Relaxed structures: BaPt2In

Films of BaPt2In with (10-10) faces were cut to different thicknesses. Each has the bulk's composition, and bare surfaces. Indices refer to the conventional cell of the ordered crystal (P63/mmc). The in-plane lattice was held at the bulk's, and all atoms relaxed.

The (10-10) surface of BaPt2In (P63/mmc), 4.0 Å film, relaxed in r2SCAN:
8
Lattice="4.6559 0 0 0 11.0681 0 0 0 15.6738" pbc="T T F"
Ba 0 2.767 5.608
Pt 0 6.932 7.601
Pt 0 9.67 7.601
In 2.328 0 7.837
In 2.328 5.534 7.837
Pt 0 1.398 8.073
Pt 0 4.136 8.073
Ba 0 8.301 10.066

The (10-10) surface of BaPt2In (P63/mmc), 4.0 Å film, relaxed in PBEsol:
8
Lattice="4.6311 0 0 0 10.8513 0 0 0 15.6738" pbc="T T F"
Ba 0 2.713 5.66
Pt 0 6.797 7.559
Pt 0 9.48 7.559
In 2.316 0 7.837
In 2.316 5.426 7.837
Pt 0 1.371 8.115
Pt 0 4.054 8.115
Ba 0 8.139 10.013

The (10-10) surface of BaPt2In (P63/mmc), 8.0 Å film, relaxed in r2SCAN:
16
Lattice="4.6559 0 0 0 11.0681 0 0 0 19.6846" pbc="T T F"
Pt 0 5.809 6.629
Pt 0 10.793 6.629
Ba 0 2.767 6.741
In 2.328 5.571 7.816
In 2.328 11.032 7.816
Ba 0 8.301 8.898
Pt 0 0.568 9.248
Pt 0 4.966 9.248
Pt 2.328 6.102 10.436
Pt 2.328 10.5 10.436
Ba 2.328 2.767 10.787
In 0 0.037 11.869
In 0 5.498 11.869
Ba 2.328 8.301 12.944
Pt 2.328 0.275 13.056
Pt 2.328 5.259 13.056

The (10-10) surface of BaPt2In (P63/mmc), 8.0 Å film, relaxed in PBEsol:
16
Lattice="4.6311 0 0 0 10.8513 0 0 0 19.6846" pbc="T T F"
Pt 0 5.72 6.64
Pt 0 10.557 6.64
Ba 0 2.713 6.772
In 2.316 5.453 7.81
In 2.316 10.824 7.81
Ba 0 8.139 8.913
Pt 0 0.54 9.254
Pt 0 4.885 9.254
Pt 2.316 5.966 10.431
Pt 2.316 10.311 10.431
Ba 2.316 2.713 10.772
In 0 0.027 11.874
In 0 5.399 11.874
Ba 2.316 8.139 12.912
Pt 2.316 0.295 13.044
Pt 2.316 5.131 13.044
